Relaxed structures: IrAl

In IrAl, one Al atom in 16 was replaced by Fe or Cd. All runs used one cell of 32 atoms, in which the atoms and the lattice relaxed.

Fe substituting for Al in IrAl (Pm-3m), 1 in 16, spin-polarized, relaxed in PBEsol:
{"group": "Fm-3m", "cell": {"a": 11.954}, "sites": [["Al", "4b", 0, 0, 0.5], ["Al", "8c", 0.25, 0.25, 0.25], ["Al", "24d", 0, 0.25, 0.25], ["Al", "24e", 0, 0, 0.2489], ["Fe", "4a", 0, 0, 0], ["Ir", "32f", 0.1248, 0.1248, 0.3752], ["Ir", "32f", 0.1254, 0.1254, 0.1254]]}

Cd substituting for Al in IrAl (Pm-3m), 1 in 16, relaxed in PBEsol:
{"group": "Fm-3m", "cell": {"a": 12.01}, "sites": [["Al", "4b", 0, 0, 0.5], ["Al", "8c", 0.25, 0.25, 0.25], ["Al", "24d", 0, 0.25, 0.25], ["Al", "24e", 0, 0, 0.2495], ["Cd", "4a", 0, 0, 0], ["Ir", "32f", 0.1242, 0.1242, 0.3758], ["Ir", "32f", 0.1288, 0.1288, 0.1288]]}
